Relaxed structures: Mo2S3Se

Biaxial strain was applied to Mo2S3Se in the (001) plane. Positive strain is tensile. Indices refer to the conventional cell of the ordered crystal (P21/m). On the hexagonal axes of the simpler crystal in which S and Se aren't told apart, (001) is of the type {0001}. The atoms and the rest of the lattice relaxed, so that the only stress is the imposed one.

Mo2S3Se (P21/m), relaxed in LDA (CP2K):
{"group": "P2_1/m", "cell": {"a": 5.474, "b": 3.163, "c": 12.244, "beta": 90.45}, "sites": [["Mo", "2e", 0.0764, 0.75, 0.7573], ["Mo", "2e", 0.418, 0.75, 0.2429], ["S", "2e", 0.0852, 0.75, 0.1158], ["S", "2e", 0.0891, 0.75, 0.369], ["S", "2e", 0.4148, 0.75, 0.8817], ["Se", "2e", 0.4091, 0.75, 0.6177]]}

Mo2S3Se (P21/m), -2.4% biaxial strain in the (001) plane, relaxed in r2SCAN+D3(BJ) (VASP):
{"group": "P2_1/m", "cell": {"a": 5.408, "b": 3.124, "c": 12.68, "beta": 90.41}, "sites": [["Mo", "2e", 0.0767, 0.75, 0.7564], ["Mo", "2e", 0.4188, 0.75, 0.2439], ["S", "2e", 0.0855, 0.75, 0.1194], ["S", "2e", 0.0893, 0.75, 0.3673], ["S", "2e", 0.4143, 0.75, 0.8785], ["Se", "2e", 0.4092, 0.75, 0.6196]]}

Mo2S3Se (P21/m), -2.4% biaxial strain in the (001) plane, relaxed in rev-vdW-DF2 (VASP):
{"group": "P2_1/m", "cell": {"a": 5.406, "b": 3.123, "c": 12.701, "beta": 90.49}, "sites": [["Mo", "2e", 0.0764, 0.75, 0.7564], ["Mo", "2e", 0.4193, 0.75, 0.2438], ["S", "2e", 0.0855, 0.75, 0.1184], ["S", "2e", 0.0902, 0.75, 0.3684], ["S", "2e", 0.4144, 0.75, 0.8796], ["Se", "2e", 0.4083, 0.75, 0.6182]]}

Mo2S3Se (P21/m), -2.4% biaxial strain in the (001) plane, relaxed in LDA (CP2K):
{"group": "P2_1/m", "cell": {"a": 5.343, "b": 3.087, "c": 12.387, "beta": 90.47}, "sites": [["Mo", "2e", 0.0766, 0.75, 0.7576], ["Mo", "2e", 0.419, 0.75, 0.2426], ["S", "2e", 0.0855, 0.75, 0.115], ["S", "2e", 0.0897, 0.75, 0.3693], ["S", "2e", 0.4146, 0.75, 0.883], ["Se", "2e", 0.4085, 0.75, 0.6171]]}

Mo2S3Se (P21/m), -1.2% biaxial strain in the (001) plane, relaxed in r2SCAN+D3(BJ) (VASP):
{"group": "P2_1/m", "cell": {"a": 5.475, "b": 3.163, "c": 12.613, "beta": 90.41}, "sites": [["Mo", "2e", 0.0765, 0.75, 0.7563], ["Mo", "2e", 0.4184, 0.75, 0.2439], ["S", "2e", 0.0854, 0.75, 0.1198], ["S", "2e", 0.0892, 0.75, 0.3671], ["S", "2e", 0.4144, 0.75, 0.878], ["Se", "2e", 0.4094, 0.75, 0.62]]}

Mo2S3Se (P21/m), -1.2% biaxial strain in the (001) plane, relaxed in rev-vdW-DF2 (VASP):
{"group": "P2_1/m", "cell": {"a": 5.472, "b": 3.162, "c": 12.631, "beta": 90.47}, "sites": [["Mo", "2e", 0.0762, 0.75, 0.7564], ["Mo", "2e", 0.4188, 0.75, 0.2438], ["S", "2e", 0.0855, 0.75, 0.1187], ["S", "2e", 0.0898, 0.75, 0.3681], ["S", "2e", 0.4143, 0.75, 0.8791], ["Se", "2e", 0.4086, 0.75, 0.6186]]}

Mo2S3Se (P21/m), -1.2% biaxial strain in the (001) plane, relaxed in LDA (CP2K):
{"group": "P2_1/m", "cell": {"a": 5.409, "b": 3.125, "c": 12.314, "beta": 90.45}, "sites": [["Mo", "2e", 0.0765, 0.75, 0.7575], ["Mo", "2e", 0.4186, 0.75, 0.2427], ["S", "2e", 0.0854, 0.75, 0.1154], ["S", "2e", 0.0894, 0.75, 0.3691], ["S", "2e", 0.4146, 0.75, 0.8824], ["Se", "2e", 0.4088, 0.75, 0.6174]]}

Mo2S3Se (P21/m), +1.2% biaxial strain in the (001) plane, relaxed in r2SCAN+D3(BJ) (VASP):
{"group": "P2_1/m", "cell": {"a": 5.608, "b": 3.24, "c": 12.49, "beta": 90.41}, "sites": [["Mo", "2e", 0.0761, 0.75, 0.7562], ["Mo", "2e", 0.4177, 0.75, 0.2441], ["S", "2e", 0.0853, 0.75, 0.1205], ["S", "2e", 0.089, 0.75, 0.3665], ["S", "2e", 0.4143, 0.75, 0.8769], ["Se", "2e", 0.4096, 0.75, 0.6208]]}

Mo2S3Se (P21/m), +1.2% biaxial strain in the (001) plane, relaxed in rev-vdW-DF2 (VASP):
{"group": "P2_1/m", "cell": {"a": 5.605, "b": 3.239, "c": 12.498, "beta": 90.44}, "sites": [["Mo", "2e", 0.0756, 0.75, 0.7562], ["Mo", "2e", 0.4181, 0.75, 0.2439], ["S", "2e", 0.0855, 0.75, 0.1194], ["S", "2e", 0.0896, 0.75, 0.3676], ["S", "2e", 0.414, 0.75, 0.8781], ["Se", "2e", 0.4089, 0.75, 0.6194]]}

Mo2S3Se (P21/m), +1.2% biaxial strain in the (001) plane, relaxed in LDA (CP2K):
{"group": "P2_1/m", "cell": {"a": 5.54, "b": 3.201, "c": 12.177, "beta": 90.45}, "sites": [["Mo", "2e", 0.0758, 0.75, 0.7572], ["Mo", "2e", 0.4179, 0.75, 0.243], ["S", "2e", 0.0854, 0.75, 0.1162], ["S", "2e", 0.0893, 0.75, 0.3688], ["S", "2e", 0.4145, 0.75, 0.8811], ["Se", "2e", 0.409, 0.75, 0.618]]}

Mo2S3Se (P21/m), +2.4% biaxial strain in the (001) plane, relaxed in r2SCAN+D3(BJ) (VASP):
{"group": "P2_1/m", "cell": {"a": 5.674, "b": 3.278, "c": 12.434, "beta": 90.42}, "sites": [["Mo", "2e", 0.0759, 0.75, 0.7561], ["Mo", "2e", 0.4172, 0.75, 0.2441], ["S", "2e", 0.0851, 0.75, 0.1209], ["S", "2e", 0.0889, 0.75, 0.3663], ["S", "2e", 0.4144, 0.75, 0.8763], ["Se", "2e", 0.4099, 0.75, 0.6212]]}

Mo2S3Se (P21/m), +2.4% biaxial strain in the (001) plane, relaxed in rev-vdW-DF2 (VASP):
{"group": "P2_1/m", "cell": {"a": 5.672, "b": 3.277, "c": 12.431, "beta": 90.45}, "sites": [["Mo", "2e", 0.0755, 0.75, 0.7562], ["Mo", "2e", 0.4176, 0.75, 0.244], ["S", "2e", 0.0853, 0.75, 0.1197], ["S", "2e", 0.0894, 0.75, 0.3674], ["S", "2e", 0.4142, 0.75, 0.8776], ["Se", "2e", 0.4092, 0.75, 0.6197]]}

Mo2S3Se (P21/m), +2.4% biaxial strain in the (001) plane, relaxed in LDA (CP2K):
{"group": "P2_1/m", "cell": {"a": 5.606, "b": 3.239, "c": 12.112, "beta": 90.47}, "sites": [["Mo", "2e", 0.0756, 0.75, 0.757], ["Mo", "2e", 0.4175, 0.75, 0.2432], ["S", "2e", 0.0853, 0.75, 0.1166], ["S", "2e", 0.0893, 0.75, 0.3687], ["S", "2e", 0.4145, 0.75, 0.8805], ["Se", "2e", 0.4091, 0.75, 0.6183]]}

Mo2S3Se (P21/m), +2.4% biaxial strain in the (001) plane, other dimensions held, relaxed in r2SCAN+D3(BJ) (VASP):
{"group": "P2_1/m", "cell": {"a": 5.674, "b": 3.278, "c": 12.551, "beta": 90.47}, "sites": [["Mo", "2e", 0.0757, 0.75, 0.7562], ["Mo", "2e", 0.4176, 0.75, 0.244], ["S", "2e", 0.0852, 0.75, 0.1218], ["S", "2e", 0.0895, 0.75, 0.365], ["S", "2e", 0.4144, 0.75, 0.8754], ["Se", "2e", 0.4093, 0.75, 0.6224]]}

Mo2S3Se (P21/m), +2.4% biaxial strain in the (001) plane, other dimensions held, relaxed in rev-vdW-DF2 (VASP):
{"group": "P2_1/m", "cell": {"a": 5.672, "b": 3.277, "c": 12.562, "beta": 90.46}, "sites": [["Mo", "2e", 0.0753, 0.75, 0.7562], ["Mo", "2e", 0.4179, 0.75, 0.244], ["S", "2e", 0.0855, 0.75, 0.1208], ["S", "2e", 0.0898, 0.75, 0.3661], ["S", "2e", 0.414, 0.75, 0.8765], ["Se", "2e", 0.4089, 0.75, 0.621]]}

Mo2S3Se (P21/m), +2.4% biaxial strain in the (001) plane, other dimensions held, relaxed in LDA (CP2K):
{"group": "P2_1/m", "cell": {"a": 5.606, "b": 3.239, "c": 12.243, "beta": 90.46}, "sites": [["Mo", "2e", 0.0754, 0.75, 0.7574], ["Mo", "2e", 0.4177, 0.75, 0.2428], ["S", "2e", 0.0855, 0.75, 0.1175], ["S", "2e", 0.0896, 0.75, 0.367], ["S", "2e", 0.4143, 0.75, 0.8797], ["Se", "2e", 0.4089, 0.75, 0.6199]]}
